KBi2TaO6 (R3)

This crystal was built from NaBi2TaO6 (R3) by rearranging the Na and Bi atoms into a pattern of space group R3, then replacing Na by K.

How was it computed?
The geometry is from PBEsol (VASP, 520 eV cutoff) under symmetry constraints. Single-point runs followed with the hybrid HSE06 (VASP). Values from the machine-learned potential SevenNet-0 follow a separate relaxation.

Computing times, on virtual CPUs of a shared Intel Xeon server
Method | k-points | One run
PBEsol (VASP) | 4×4×4 | 3.8 min on 4 CPUs
r2SCAN (VASP) | 4×4×4 | 4.1 min on 8 CPUs
HSE06 (VASP) | 2×2×2 | 9.7 min on 16 CPUs
sX-LDA (VASP) | 2×2×2 | 15 min on 16 CPUs
SevenNet-0 | n/a | under 1 s on 1 CPU
One run is the wall time to compute the 20-atom cell from scratch, at fixed geometry with those k-points, plus any analysis of its bands, orbitals and charges, which differs between methods.

Spin-orbit coupling is left out of the properties listed below, though the crystal holds Bi.

What does the calculation predict?
Band gap (eV): PBEsol gives 2.42, HSE06 gives 3.41
Formation energy (eV/atom): PBEsol gives −1.953, SevenNet-0 gives −1.930
Volume per atom (Å³): PBEsol gives 15.06, SevenNet-0 gives 15.74
Harmonic-mean electron mass (m_e): PBEsol gives 2.735

In PBEsol the gap is nearly direct; the valence edge is mainly O p; the conduction edge is mainly Bi p and O p.

What is known of its stability?
At 0 K, SevenNet-0 finds it unstable against strain.

Where are the atoms?
data_KBi2TaO6
_symmetry_space_group_name_H-M 'R3'
_symmetry_Int_Tables_number 146
_cell_length_a 5.928
_cell_length_b 5.928
_cell_length_c 29.69
_cell_angle_alpha 90
_cell_angle_beta 90
_cell_angle_gamma 120
loop_
_atom_site_label
_atom_site_fract_x
_atom_site_fract_y
_atom_site_fract_z
O1 0.3981 0.0536 0.1324
O2 0.2886 0.0987 0.301
O3 0.3584 0.2842 0.0565
O4 0.2056 0.3218 0.2201
Bi1 0 0 0.0012
Bi2 0 0 0.5057
Ta1 0 0 0.7596
Ta2 0 0 0.2494
K1 0 0 0.6259
Bi3 0 0 0.1114
K2 0 0 0.8772
Bi4 0 0 0.3589

K has 6 O at 2.71 to 2.83 Å; Ta has 6 O at 1.89 to 2.15 Å; Bi has 6 O at 2.20 to 2.54 Å.